Orthorhombic WPd3 from first principles

The starting structure is a calculated one from the Alexandria database (agm002234770).

How was it computed?
The geometry is from r2SCAN (our DFT code, 500 eV cutoff) under symmetry constraints. Single-point runs followed with the hybrid HSE06 (our DFT code). Values from PBEsol (our DFT code) and the machine-learned potential SevenNet-0 follow a separate relaxation.

Computing times, on virtual CPUs of a shared Intel Xeon server
Method | k-points | One run
r2SCAN (our DFT code) | 8×7×8 | 2.1 min on 1 CPU
r2SCAN (VASP) | 8×7×8 | not given
PBEsol (our DFT code) | 8×7×8 | 1.9 min on 1 CPU
OFR2 (VASP) | 8×7×8 | not given
MS-PBEl (VASP) | 8×7×8 | not given
r2SCAN+SOC (our DFT code) | 8×7×8 | 2.3 min on 4 CPUs
HSE06 (our DFT code) | 8×7×8 | 1.7 min on 12 CPUs
SevenNet-0 | n/a | under 1 s on 1 CPU
PBEsol+DMFT (w2dynamics) | 8×8×6 | not given
One run is the wall time to compute the 8-atom cell from scratch, at fixed geometry with those k-points, plus any analysis of its bands, orbitals and charges, which differs between methods. DMFT's k-points and times are for primitive cells, which can have fewer atoms, and one run covers its bands and all the iterations of its loop.

HSE06 tends to make a metal's bands too wide and its moments too large, so a GGA is often nearer to measurement. The density of states is a broadened average over interpolated bands, and can be 20% or more from the value at the Fermi level itself.

Where are the atoms?
{"space_group": "Pmmn (No. 59, origin choice 1)", "abc_angstrom": [4.552, 5.403, 4.814], "angles": [90, 90, 90], "sites": [["Pd", "2b", 0.5, 0, 0.1497], ["Pd", "4e", 0, 0.25, 0.3383], ["W", "2a", 0, 0, 0.8411]]}

What is known of its stability?
At 0 K, PBEsol finds no imaginary vibration at the zone centre.

What does the calculation predict?
Formation energy (eV/atom): r2SCAN gives −0.022, PBEsol gives −0.094, SevenNet-0 gives −0.088
Volume per atom (Å³): r2SCAN gives 14.80, PBEsol gives 14.56, SevenNet-0 gives 15.25
Bulk modulus (GPa): PBEsol gives 258, SevenNet-0 gives 210
Density of states at E_F (states/eV per atom): r2SCAN gives 0.60, HSE06 gives 0.48, PBEsol gives 0.64
Shear modulus (GPa): PBEsol gives 97, SevenNet-0 gives 43
Debye temperature from elasticity (K): PBEsol gives 356, SevenNet-0 gives 242
Highest phonon at Γ (cm⁻¹): PBEsol gives 240, SevenNet-0 gives 189

It has no band gap in r2SCAN, and the states at the Fermi level are mainly W d and Pd d. It has none in HSE06 either. Dynamical mean-field theory (PBEsol+DMFT in w2dynamics; U = 5.1 eV and J = 0.7 eV on Pd d) describes the paramagnet at 600 K. Such results depend on U and J. The paramagnet is a Fermi liquid. It has a mass enhancement of 1.0 and no large unscreened d moment.